Relaxed structures: HfZr3O8

One point defect at a time was put into HfZr3O8: Zr vacancy (site 1 of 2); Zr vacancy (site 2 of 2). The perfect cell has 24 atoms. Its lattice was held, and the atoms relaxed.

A neutral Zr vacancy (site 1 of 2) in HfZr3O8 (P-42m), 24-atom cell, spin-polarized, relaxed in PBE (VASP):
{"group": "F222", "cell": {"a": 10.223, "b": 10.223, "c": 10.535}, "sites": [["Hf", "8e", 0.2482, 0, 0.5], ["O", "16k", 0.1117, 0.1109, 0.4017], ["O", "16k", 0.117, 0.115, 0.8968], ["O", "16k", 0.1245, 0.1216, 0.1369], ["O", "16k", 0.1318, 0.132, 0.6456], ["Zr", "4d", 0.25, 0.25, 0.75], ["Zr", "8f", 0, 0.2485, 0.5], ["Zr", "8g", 0, 0, 0.2604]]}

A neutral Zr vacancy (site 2 of 2) in HfZr3O8 (P-42m), 24-atom cell, spin-polarized, relaxed in PBE (VASP):
{"group": "I-4m2", "cell": {"a": 7.228, "c": 10.535}, "sites": [["Hf", "4e", 0, 0, 0.2392], ["O", "8i", 0, 0.2233, 0.0987], ["O", "8i", 0, 0.2354, 0.6018], ["O", "8i", 0, 0.2413, 0.3591], ["O", "8i", 0, 0.2607, 0.8516], ["Zr", "2d", 0, 0.5, 0.75], ["Zr", "8g", 0.2477, 0.2477, 0]]}
